Relaxed structures: LaCuO3

A uniaxial stress strained LaCuO3 along [0001]. Positive strain is tensile. The atoms and the rest of the lattice relaxed, so that the only stress is the imposed one.

LaCuO3 (R-3c), relaxed in mBEEF (VASP):
{"group": "R-3c", "cell": {"a": 5.518, "c": 13.183}, "sites": [["Cu", "6b", 0, 0, 0], ["La", "6a", 0, 0, 0.25], ["O", "18e", 0, 0.438, 0.25]]}

LaCuO3 (R-3c), -2.4% uniaxial strain along [0001], relaxed in r2SCAN (our DFT code):
{"group": "R-3c", "cell": {"a": 5.531, "c": 12.86}, "sites": [["Cu", "6b", 0, 0, 0], ["La", "6a", 0, 0, 0.25], ["O", "18e", 0, 0.448, 0.25]]}

LaCuO3 (R-3c), -2.4% uniaxial strain along [0001], relaxed in PBEsol (our DFT code):
{"group": "R-3c", "cell": {"a": 5.518, "c": 12.732}, "sites": [["Cu", "6b", 0, 0, 0], ["La", "6a", 0, 0, 0.25], ["O", "18e", 0, 0.4435, 0.25]]}

LaCuO3 (R-3c), -2.4% uniaxial strain along [0001], relaxed in mBEEF (VASP):
{"group": "R-3c", "cell": {"a": 5.563, "c": 12.866}, "sites": [["Cu", "6b", 0, 0, 0], ["La", "6a", 0, 0, 0.25], ["O", "18e", 0, 0.4357, 0.25]]}

LaCuO3 (R-3c), -2.4% uniaxial strain along [0001], relaxed in r2SCAN+SOC (our DFT code):
{"group": "R-3c", "cell": {"a": 5.531, "c": 12.859}, "sites": [["Cu", "6b", 0, 0, 0], ["La", "6a", 0, 0, 0.25], ["O", "18e", 0, 0.4479, 0.25]]}

LaCuO3 (R-3c), -1.2% uniaxial strain along [0001], relaxed in r2SCAN (our DFT code):
{"group": "R-3c", "cell": {"a": 5.509, "c": 13.018}, "sites": [["Cu", "6b", 0, 0, 0], ["La", "6a", 0, 0, 0.25], ["O", "18e", 0, 0.45, 0.25]]}

LaCuO3 (R-3c), -1.2% uniaxial strain along [0001], relaxed in PBEsol (our DFT code):
{"group": "R-3c", "cell": {"a": 5.495, "c": 12.888}, "sites": [["Cu", "6b", 0, 0, 0], ["La", "6a", 0, 0, 0.25], ["O", "18e", 0, 0.4457, 0.25]]}

LaCuO3 (R-3c), -1.2% uniaxial strain along [0001], relaxed in mBEEF (VASP):
{"group": "R-3c", "cell": {"a": 5.54, "c": 13.024}, "sites": [["Cu", "6b", 0, 0, 0], ["La", "6a", 0, 0, 0.25], ["O", "18e", 0, 0.4368, 0.25]]}

LaCuO3 (R-3c), -1.2% uniaxial strain along [0001], relaxed in r2SCAN+SOC (our DFT code):
{"group": "R-3c", "cell": {"a": 5.509, "c": 13.017}, "sites": [["Cu", "6b", 0, 0, 0], ["La", "6a", 0, 0, 0.25], ["O", "18e", 0, 0.4498, 0.25]]}

LaCuO3 (R-3c), +1.2% uniaxial strain along [0001], relaxed in r2SCAN (our DFT code):
{"group": "R-3c", "cell": {"a": 5.466, "c": 13.334}, "sites": [["Cu", "6b", 0, 0, 0], ["La", "6a", 0, 0, 0.25], ["O", "18e", 0, 0.4536, 0.25]]}

LaCuO3 (R-3c), +1.2% uniaxial strain along [0001], relaxed in PBEsol (our DFT code):
{"group": "R-3c", "cell": {"a": 5.45, "c": 13.202}, "sites": [["Cu", "6b", 0, 0, 0], ["La", "6a", 0, 0, 0.25], ["O", "18e", 0, 0.4496, 0.25]]}

LaCuO3 (R-3c), +1.2% uniaxial strain along [0001], relaxed in mBEEF (VASP):
{"group": "R-3c", "cell": {"a": 5.504, "c": 13.34}, "sites": [["Cu", "6b", 0, 0, 0], ["La", "6a", 0, 0, 0.25], ["O", "18e", 0, 0.4385, 0.25]]}

LaCuO3 (R-3c), +1.2% uniaxial strain along [0001], relaxed in r2SCAN+SOC (our DFT code):
{"group": "R-3c", "cell": {"a": 5.467, "c": 13.333}, "sites": [["Cu", "6b", 0, 0, 0], ["La", "6a", 0, 0, 0.25], ["O", "18e", 0, 0.4535, 0.25]]}

LaCuO3 (R-3c), +2.4% uniaxial strain along [0001], relaxed in r2SCAN (our DFT code):
{"group": "R-3c", "cell": {"a": 5.446, "c": 13.492}, "sites": [["Cu", "6b", 0, 0, 0], ["La", "6a", 0, 0, 0.25], ["O", "18e", 0, 0.4554, 0.75]]}

LaCuO3 (R-3c), +2.4% uniaxial strain along [0001], relaxed in PBEsol (our DFT code):
{"group": "R-3c", "cell": {"a": 5.428, "c": 13.358}, "sites": [["Cu", "6b", 0, 0, 0], ["La", "6a", 0, 0, 0.25], ["O", "18e", 0, 0.4516, 0.25]]}

LaCuO3 (R-3c), +2.4% uniaxial strain along [0001], relaxed in mBEEF (VASP):
{"group": "R-3c", "cell": {"a": 5.486, "c": 13.498}, "sites": [["Cu", "6b", 0, 0, 0], ["La", "6a", 0, 0, 0.25], ["O", "18e", 0, 0.4394, 0.25]]}

LaCuO3 (R-3c), +2.4% uniaxial strain along [0001], relaxed in r2SCAN+SOC (our DFT code):
{"group": "R-3c", "cell": {"a": 5.446, "c": 13.491}, "sites": [["Cu", "6b", 0, 0, 0], ["La", "6a", 0, 0, 0.25], ["O", "18e", 0, 0.4553, 0.25]]}

LaCuO3 (R-3c), +2.4% uniaxial strain along [0001], other dimensions held, relaxed in r2SCAN (our DFT code):
{"group": "R-3c", "cell": {"a": 5.487, "c": 13.492}, "sites": [["Cu", "6b", 0, 0, 0], ["La", "6a", 0, 0, 0.25], ["O", "18e", 0, 0.4519, 0.25]]}

LaCuO3 (R-3c), +2.4% uniaxial strain along [0001], other dimensions held, relaxed in PBEsol (our DFT code):
{"group": "R-3c", "cell": {"a": 5.472, "c": 13.358}, "sites": [["Cu", "6b", 0, 0, 0], ["La", "6a", 0, 0, 0.25], ["O", "18e", 0, 0.4478, 0.25]]}

LaCuO3 (R-3c), +2.4% uniaxial strain along [0001], other dimensions held, relaxed in mBEEF (VASP):
{"group": "R-3c", "cell": {"a": 5.518, "c": 13.498}, "sites": [["Cu", "6b", 0, 0, 0], ["La", "6a", 0, 0, 0.25], ["O", "18e", 0, 0.4374, 0.25]]}

LaCuO3 (R-3c), +2.4% uniaxial strain along [0001], other dimensions held, relaxed in r2SCAN+SOC (our DFT code):
{"group": "R-3c", "cell": {"a": 5.487, "c": 13.491}, "sites": [["Cu", "6b", 0, 0, 0], ["La", "6a", 0, 0, 0.25], ["O", "18e", 0, 0.4517, 0.25]]}
